Relaxed structures: Ge8SSe7

Biaxial strain was applied to Ge8SSe7 in the (001) plane. Positive strain is tensile. Indices refer to the conventional cell of the ordered crystal (Cm). The atoms and the rest of the lattice relaxed, so that the only stress is the imposed one.

Ge8SSe7 (Cm), relaxed in rev-vdW-DF2 (Quantum ESPRESSO):
{"group": "Cm", "cell": {"a": 8.788, "b": 7.72, "c": 10.919, "beta": 90.16}, "sites": [["Ge", "2a", 0.1765, 0, 0.3691], ["Ge", "2a", 0.1812, 0.5, 0.378], ["Ge", "2a", 0.3195, 0.5, 0.8786], ["Ge", "2a", 0.3199, 0, 0.8796], ["Ge", "4b", 0.0683, 0.2503, 0.6228], ["Ge", "4b", 0.4372, 0.2583, 0.1213], ["S", "2a", 0.1205, 0, 0.1494], ["Se", "2a", 0.1288, 0.5, 0.1456], ["Se", "2a", 0.3723, 0, 0.6472], ["Se", "2a", 0.3723, 0.5, 0.6457], ["Se", "4b", 0.1235, 0.2497, 0.8561], ["Se", "4b", 0.3755, 0.2484, 0.3532]]}

Ge8SSe7 (Cm), +0.8% biaxial strain in the (001) plane, relaxed in rev-vdW-DF2 (Quantum ESPRESSO):
{"group": "Cm", "cell": {"a": 8.858, "b": 7.779, "c": 10.88, "beta": 90.15}, "sites": [["Ge", "2a", 0.1773, 0, 0.3699], ["Ge", "2a", 0.1808, 0.5, 0.3781], ["Ge", "2a", 0.3194, 0.5, 0.8788], ["Ge", "2a", 0.3196, 0, 0.8795], ["Ge", "4b", 0.0683, 0.2504, 0.6223], ["Ge", "4b", 0.4373, 0.2584, 0.1213], ["S", "2a", 0.1185, 0, 0.1499], ["Se", "2a", 0.1266, 0.5, 0.1456], ["Se", "2a", 0.3743, 0, 0.647], ["Se", "2a", 0.3745, 0.5, 0.6456], ["Se", "4b", 0.1255, 0.2497, 0.8559], ["Se", "4b", 0.3734, 0.2487, 0.3532]]}

Ge8SSe7 (Cm), +1.6% biaxial strain in the (001) plane, relaxed in rev-vdW-DF2 (Quantum ESPRESSO):
{"group": "Cm", "cell": {"a": 8.928, "b": 7.841, "c": 10.851, "beta": 90.16}, "sites": [["Ge", "2a", 0.1808, 0.5, 0.1203], ["Ge", "2a", 0.1811, 0, 0.121], ["Ge", "2a", 0.3189, 0, 0.6221], ["Ge", "2a", 0.3222, 0.5, 0.6302], ["Ge", "4b", 0.0623, 0.2414, 0.8789], ["Ge", "4b", 0.4321, 0.2497, 0.3775], ["S", "2a", 0.3832, 0.5, 0.8501], ["Se", "2a", 0.1238, 0, 0.3542], ["Se", "2a", 0.1239, 0.5, 0.3528], ["Se", "2a", 0.3752, 0, 0.8546], ["Se", "4b", 0.1283, 0.2512, 0.647], ["Se", "4b", 0.3728, 0.2503, 0.144]]}

Ge8SSe7 (Cm), +2.4% biaxial strain in the (001) plane, relaxed in rev-vdW-DF2 (Quantum ESPRESSO):
{"group": "Cm", "cell": {"a": 8.999, "b": 7.903, "c": 10.814, "beta": 90.19}, "sites": [["Ge", "2a", 0.1817, 0.5, 0.12], ["Ge", "2a", 0.1818, 0, 0.1207], ["Ge", "2a", 0.3177, 0, 0.6219], ["Ge", "2a", 0.3215, 0.5, 0.6301], ["Ge", "4b", 0.0615, 0.2416, 0.8791], ["Ge", "4b", 0.4332, 0.2495, 0.3777], ["S", "2a", 0.3847, 0.5, 0.85], ["Se", "2a", 0.1223, 0, 0.354], ["Se", "2a", 0.1227, 0.5, 0.3526], ["Se", "2a", 0.3766, 0, 0.8545], ["Se", "4b", 0.1296, 0.2513, 0.6472], ["Se", "4b", 0.3712, 0.2503, 0.1441]]}

Ge8SSe7 (Cm), +2.4% biaxial strain in the (001) plane, other dimensions held, relaxed in rev-vdW-DF2 (Quantum ESPRESSO):
{"group": "Cm", "cell": {"a": 8.999, "b": 7.903, "c": 10.91, "beta": 90.14}, "sites": [["Ge", "2a", 0.1818, 0.5, 0.1212], ["Ge", "2a", 0.1819, 0, 0.1218], ["Ge", "2a", 0.3176, 0, 0.6236], ["Ge", "2a", 0.3215, 0.5, 0.6312], ["Ge", "4b", 0.0614, 0.2415, 0.8781], ["Ge", "4b", 0.4332, 0.2496, 0.3761], ["S", "2a", 0.3844, 0.5, 0.8494], ["Se", "2a", 0.1227, 0, 0.3535], ["Se", "2a", 0.123, 0.5, 0.3521], ["Se", "2a", 0.3761, 0, 0.8544], ["Se", "4b", 0.1292, 0.2513, 0.6478], ["Se", "4b", 0.3717, 0.2503, 0.1444]]}
